Relaxed structures: Ba4Zn6TlGaSn8

In Ba4Zn6TlGaSn8, every Ga atom was replaced by Al, Si, Cd or In. Each began in the structure of Ba4Zn6TlGaSn8, and the atoms and the lattice relaxed within its symmetry.

Ba4Zn6TlGaSn8 (I-42m), relaxed in HSE03:
{"group": "I-42m", "cell": {"a": 6.889, "c": 22.697}, "sites": [["Ba", "8i", 0.248, 0.248, 0.8744], ["Ga", "2b", 0, 0, 0.5], ["Sn", "4d", 0, 0.5, 0.25], ["Sn", "4e", 0, 0, 0.249], ["Sn", "8i", 0.2382, 0.2382, 0.5673], ["Tl", "2a", 0, 0, 0], ["Zn", "4c", 0, 0.5, 0], ["Zn", "8i", 0.2475, 0.2475, 0.6859]]}

Ba4Zn6AlTlSn8 (I-42m), relaxed in PBEsol:
{"group": "I-42m", "cell": {"a": 6.789, "c": 22.314}, "sites": [["Al", "2b", 0, 0, 0.5], ["Ba", "8i", 0.2467, 0.2467, 0.8743], ["Sn", "4d", 0, 0.5, 0.25], ["Sn", "4e", 0, 0, 0.2496], ["Sn", "8i", 0.2376, 0.2376, 0.5681], ["Tl", "2a", 0, 0, 0], ["Zn", "4c", 0, 0.5, 0], ["Zn", "8i", 0.2488, 0.2488, 0.6866]]}

Ba4Zn6AlTlSn8 (I-42m), relaxed in HSE06:
{"group": "I-42m", "cell": {"a": 6.866, "c": 22.749}, "sites": [["Al", "2b", 0, 0, 0.5], ["Ba", "8i", 0.2468, 0.2468, 0.8738], ["Sn", "4d", 0, 0.5, 0.25], ["Sn", "4e", 0, 0, 0.2493], ["Sn", "8i", 0.237, 0.237, 0.5677], ["Tl", "2a", 0, 0, 0], ["Zn", "4c", 0, 0.5, 0], ["Zn", "8i", 0.2478, 0.2478, 0.6859]]}

Ba4Zn6AlTlSn8 (I-42m), relaxed in HSE03:
{"group": "I-42m", "cell": {"a": 6.878, "c": 22.772}, "sites": [["Al", "2b", 0, 0, 0.5], ["Ba", "8i", 0.2467, 0.2467, 0.8739], ["Sn", "4d", 0, 0.5, 0.25], ["Sn", "4e", 0, 0, 0.2492], ["Sn", "8i", 0.2369, 0.2369, 0.5676], ["Tl", "2a", 0, 0, 0], ["Zn", "4c", 0, 0.5, 0], ["Zn", "8i", 0.2478, 0.2478, 0.6859]]}

Ba4Zn6TlSiSn8 (I-42m), relaxed in PBEsol (doubtful: the k-mesh, or the interpolation on it, may be too coarse):
{"group": "I-42m", "cell": {"a": 6.882, "c": 21.701}, "sites": [["Ba", "8i", 0.2483, 0.2483, 0.8768], ["Si", "2b", 0, 0, 0.5], ["Sn", "4d", 0, 0.5, 0.25], ["Sn", "4e", 0, 0, 0.2475], ["Sn", "8i", 0.2353, 0.2353, 0.5648], ["Tl", "2a", 0, 0, 0], ["Zn", "4c", 0, 0.5, 0], ["Zn", "8i", 0.2445, 0.2445, 0.6867]]}

Ba4Zn6TlSiSn8 (I-42m), relaxed in HSE06 (doubtful: the k-mesh, or the interpolation on it, may be too coarse):
{"group": "I-42m", "cell": {"a": 6.934, "c": 22.282}, "sites": [["Ba", "8i", 0.2475, 0.2475, 0.8756], ["Si", "2b", 0, 0, 0.5], ["Sn", "4d", 0, 0.5, 0.25], ["Sn", "4e", 0, 0, 0.2471], ["Sn", "8i", 0.2336, 0.2336, 0.5646], ["Tl", "2a", 0, 0, 0], ["Zn", "4c", 0, 0.5, 0], ["Zn", "8i", 0.2427, 0.2427, 0.6855]]}

Ba4Zn6TlSiSn8 (I-42m), relaxed in HSE03 (doubtful: the k-mesh, or the interpolation on it, may be too coarse):
{"group": "I-42m", "cell": {"a": 6.954, "c": 22.273}, "sites": [["Ba", "8i", 0.2478, 0.2478, 0.8758], ["Si", "2b", 0, 0, 0.5], ["Sn", "4d", 0, 0.5, 0.25], ["Sn", "4e", 0, 0, 0.2472], ["Sn", "8i", 0.2338, 0.2338, 0.5645], ["Tl", "2a", 0, 0, 0], ["Zn", "4c", 0, 0.5, 0], ["Zn", "8i", 0.243, 0.243, 0.6856]]}

Ba4Zn6TlCdSn8 (I-42m), relaxed in PBEsol (doubtful: the k-mesh, or the interpolation on it, may be too coarse):
{"group": "I-42m", "cell": {"a": 6.798, "c": 22.469}, "sites": [["Ba", "8i", 0.2486, 0.2486, 0.8749], ["Cd", "2b", 0, 0, 0.5], ["Sn", "4d", 0, 0.5, 0.25], ["Sn", "4e", 0, 0, 0.2509], ["Sn", "8i", 0.2444, 0.2444, 0.5695], ["Tl", "2a", 0, 0, 0], ["Zn", "4c", 0, 0.5, 0], ["Zn", "8i", 0.2481, 0.2481, 0.1867]]}

Ba4Zn6TlCdSn8 (I-42m), relaxed in HSE06 (doubtful: the k-mesh, or the interpolation on it, may be too coarse):
{"group": "I-42m", "cell": {"a": 6.873, "c": 22.971}, "sites": [["Ba", "8i", 0.2488, 0.2488, 0.8747], ["Cd", "2b", 0, 0, 0.5], ["Sn", "4d", 0, 0.5, 0.25], ["Sn", "4e", 0, 0, 0.2508], ["Sn", "8i", 0.2452, 0.2452, 0.5692], ["Tl", "2a", 0, 0, 0], ["Zn", "4c", 0, 0.5, 0], ["Zn", "8i", 0.2481, 0.2481, 0.1857]]}

Ba4Zn6TlCdSn8 (I-42m), relaxed in HSE03 (doubtful: the k-mesh, or the interpolation on it, may be too coarse):
{"group": "I-42m", "cell": {"a": 6.885, "c": 22.99}, "sites": [["Ba", "8i", 0.2488, 0.2488, 0.8747], ["Cd", "2b", 0, 0, 0.5], ["Sn", "4d", 0, 0.5, 0.25], ["Sn", "4e", 0, 0, 0.2508], ["Sn", "8i", 0.2451, 0.2451, 0.5692], ["Tl", "2a", 0, 0, 0], ["Zn", "4c", 0, 0.5, 0], ["Zn", "8i", 0.2481, 0.2481, 0.1858]]}

Ba4Zn6TlInSn8 (I-42m), relaxed in PBEsol:
{"group": "I-42m", "cell": {"a": 6.829, "c": 22.44}, "sites": [["Ba", "8i", 0.2487, 0.2487, 0.8733], ["In", "2b", 0, 0, 0.5], ["Sn", "4d", 0, 0.5, 0.25], ["Sn", "4e", 0, 0, 0.2499], ["Sn", "8i", 0.2464, 0.2464, 0.5704], ["Tl", "2a", 0, 0, 0], ["Zn", "4c", 0, 0.5, 0], ["Zn", "8i", 0.2497, 0.2497, 0.6881]]}

Ba4Zn6TlInSn8 (I-42m), relaxed in HSE06:
{"group": "I-42m", "cell": {"a": 6.908, "c": 22.882}, "sites": [["Ba", "8i", 0.2488, 0.2488, 0.8727], ["In", "2b", 0, 0, 0.5], ["Sn", "4d", 0, 0.5, 0.25], ["Sn", "4e", 0, 0, 0.2499], ["Sn", "8i", 0.2463, 0.2463, 0.5698], ["Tl", "2a", 0, 0, 0], ["Zn", "4c", 0, 0.5, 0], ["Zn", "8i", 0.2495, 0.2495, 0.6872]]}

Ba4Zn6TlInSn8 (I-42m), relaxed in HSE03:
{"group": "I-42m", "cell": {"a": 6.92, "c": 22.909}, "sites": [["Ba", "8i", 0.2487, 0.2487, 0.8728], ["In", "2b", 0, 0, 0.5], ["Sn", "4d", 0, 0.5, 0.25], ["Sn", "4e", 0, 0, 0.2498], ["Sn", "8i", 0.2462, 0.2462, 0.5699], ["Tl", "2a", 0, 0, 0], ["Zn", "4c", 0, 0.5, 0], ["Zn", "8i", 0.2494, 0.2494, 0.6873]]}
